Relaxed structures: Lu4NiCd

In Lu4NiCd, every Ni atom was replaced by Pd or Pt. Each began in the structure of Lu4NiCd, and the atoms and the lattice relaxed within its symmetry.

Lu4NiCd (F-43m), relaxed in PBEsol (GPAW):
{"group": "F-43m", "cell": {"a": 12.958}, "sites": [["Cd", "16e", 0.169, 0.169, 0.331], ["Lu", "16e", 0.0994, 0.0994, 0.0994], ["Lu", "24f", 0, 0, 0.3134], ["Lu", "24g", 0.0613, 0.25, 0.75], ["Ni", "16e", 0.1072, 0.1072, 0.8928]]}

Lu4PdCd (F-43m), relaxed in PBEsol (GPAW):
{"group": "F-43m", "cell": {"a": 13.167}, "sites": [["Cd", "16e", 0.0822, 0.4178, 0.9178], ["Lu", "16e", 0.1434, 0.1434, 0.3566], ["Lu", "24f", 0, 0, 0.1889], ["Lu", "24g", 0.0652, 0.25, 0.75], ["Pd", "16e", 0.1462, 0.1462, 0.1462]]}

Lu4PtCd (F-43m), relaxed in PBEsol (GPAW):
{"group": "F-43m", "cell": {"a": 13.17}, "sites": [["Cd", "16e", 0.1681, 0.1681, 0.3319], ["Lu", "16e", 0.1051, 0.1051, 0.1051], ["Lu", "24f", 0, 0, 0.3142], ["Lu", "24g", 0.0602, 0.25, 0.75], ["Pt", "16e", 0.1055, 0.1055, 0.8945]]}

Lu4PdCd (F-43m), held on the lattice of Lu4NiCd, relaxed in PBEsol (GPAW):
{"group": "F-43m", "cell": {"a": 12.967}, "sites": [["Cd", "16e", 0.1676, 0.1676, 0.3324], ["Lu", "16e", 0.108, 0.108, 0.108], ["Lu", "24f", 0, 0, 0.3154], ["Lu", "24g", 0.0616, 0.25, 0.75], ["Pd", "16e", 0.1027, 0.1027, 0.8972]]}
